Relaxed structures: Zr2TiSe6

In Zr2TiSe6, a fraction x of the Zr atoms was replaced by Hf. Every composition used one cell of 9 atoms with 2 of these sites, and the atoms and the lattice relaxed.

Zr2TiSe6 (C2/m), relaxed in HSE06+D3 (VASP):
{"group": "C2/m", "cell": {"a": 14.07, "b": 3.7, "c": 8.963, "beta": 107.36}, "sites": [["Se", "4i", 0.0247, 0, 0.2941], ["Se", "4i", 0.1307, 0.5, 0.0201], ["Se", "4i", 0.1922, 0.5, 0.6386], ["Ti", "2a", 0, 0, 0], ["Zr", "4i", 0.1661, 0.5, 0.3282]]}

Zr2TiSe6 (C2/m), relaxed in rev-vdW-DF2 (VASP):
{"group": "C2/m", "cell": {"a": 13.776, "b": 3.69, "c": 8.826, "beta": 106.01}, "sites": [["Se", "4i", 0.0206, 0, 0.2994], ["Se", "4i", 0.135, 0.5, 0.0167], ["Se", "4i", 0.1887, 0.5, 0.6431], ["Ti", "2a", 0, 0, 0], ["Zr", "4i", 0.1656, 0.5, 0.3283]]}

HfZrTiSe6 (Cm), relaxed in HSE06+D3 (VASP):
{"group": "Cm", "cell": {"a": 14.075, "b": 3.688, "c": 8.956, "beta": 107.64}, "sites": [["Hf", "2a", 0.1659, 0.5, 0.3285], ["Se", "2a", 0.0262, 0, 0.2956], ["Se", "2a", 0.1314, 0.5, 0.0226], ["Se", "2a", 0.1917, 0.5, 0.6364], ["Se", "2a", 0.3059, 0, 0.3597], ["Se", "2a", 0.3693, 0, 0.9797], ["Se", "2a", 0.4756, 0.5, 0.706], ["Ti", "2a", 0.0001, 0, 0.0004], ["Zr", "2a", 0.3339, 0, 0.671]]}

HfZrTiSe6 (Cm), relaxed in rev-vdW-DF2 (VASP):
{"group": "Cm", "cell": {"a": 13.784, "b": 3.68, "c": 8.821, "beta": 106.25}, "sites": [["Hf", "2a", 0.1654, 0.5, 0.3286], ["Se", "2a", 0.0224, 0, 0.3007], ["Se", "2a", 0.1357, 0.5, 0.0192], ["Se", "2a", 0.1882, 0.5, 0.6408], ["Se", "2a", 0.3093, 0, 0.3555], ["Se", "2a", 0.365, 0, 0.9831], ["Se", "2a", 0.4795, 0.5, 0.7007], ["Ti", "2a", 0.0001, 0, 0.0001], ["Zr", "2a", 0.3344, 0, 0.6714]]}

Hf2TiSe6 (C2/m), relaxed in HSE06+D3 (VASP):
{"group": "C2/m", "cell": {"a": 14.079, "b": 3.676, "c": 8.944, "beta": 107.89}, "sites": [["Hf", "4i", 0.1659, 0.5, 0.3293], ["Se", "4i", 0.0259, 0, 0.2956], ["Se", "4i", 0.1315, 0.5, 0.0227], ["Se", "4i", 0.1936, 0.5, 0.6382], ["Ti", "2a", 0, 0, 0]]}

Hf2TiSe6 (C2/m), relaxed in rev-vdW-DF2 (VASP):
{"group": "C2/m", "cell": {"a": 13.792, "b": 3.67, "c": 8.816, "beta": 106.49}, "sites": [["Hf", "4i", 0.1655, 0.5, 0.3289], ["Se", "4i", 0.0223, 0, 0.3006], ["Se", "4i", 0.1357, 0.5, 0.0194], ["Se", "4i", 0.1902, 0.5, 0.6422], ["Ti", "2a", 0, 0, 0]]}
